Mg8S3Se3Te2 (P3m1)

This crystal was built from Zn8S3Se3Te2 (P3m1; itself made from ZnS by substitution) by replacing Zn by Mg.

Method
Structure relaxed by LDA in our DFT code. Also run on that structure: the hybrid HSE06@PBE (GPAW). Relaxed separately: the machine-learned potential PET-OMat-S.

Computing times, on virtual CPUs of a shared Intel Xeon (Granite Rapids) server
Method | k-points | One run
LDA (our DFT code) | 8×8×1 | 3.2 min on 1 CPU
HSE06@PBE (GPAW) | 5×5×1 | not given
PET-OMat-S | n/a | under 1 s on 1 CPU
One run is the wall time to compute the 16-atom cell from scratch, at fixed geometry with those k-points, plus any analysis of its bands, orbitals and charges, which differs between methods.

Spin-orbit coupling is left out of the properties listed below, though the crystal holds Te. The formation energy's elemental references include the S8 molecule.

Properties
Property | Method and value
Band gap (eV) | LDA gives 1.31, HSE06@PBE gives 2.28
Formation energy (eV/atom) | LDA gives −1.212, PET-OMat-S gives −1.189
Volume per atom (Å³) | LDA gives 25.50, PET-OMat-S gives 27.11
Bulk modulus (GPa) | PET-OMat-S gives 43
Harmonic-mean electron mass (m_e) | LDA gives 0.215
Harmonic-mean hole mass (m_e) | LDA gives 0.48

In LDA the gap is direct; the valence edge is mainly Te p.

Stability
At 0 K, LDA finds no imaginary vibration at the zone centre.

Structure
The crystal is trigonal, P3m1 (No. 156), with a = 4.172 Å, c = 27.058 Å. Its sites are S 1c (2/3, 1/3, 0.4724), 1b (1/3, 2/3, 0.2155), 1c (2/3, 1/3, 0.9782); Mg 1c (2/3, 1/3, 0.3831), 1b (1/3, 2/3, 0.1262), 1a (0, 0, 0.2383), 1a (0, 0, 0.0014), 1c (2/3, 1/3, 0.8889), 1b (1/3, 2/3, 0.6203), 1a (0, 0, 0.7441), 1a (0, 0, 0.4956); Se 1a (0, 0, 0.0957), 1b (1/3, 2/3, 0.7145), 1a (0, 0, 0.5899); Te 1a (0, 0, 0.3402), 1a (0, 0, 0.8459).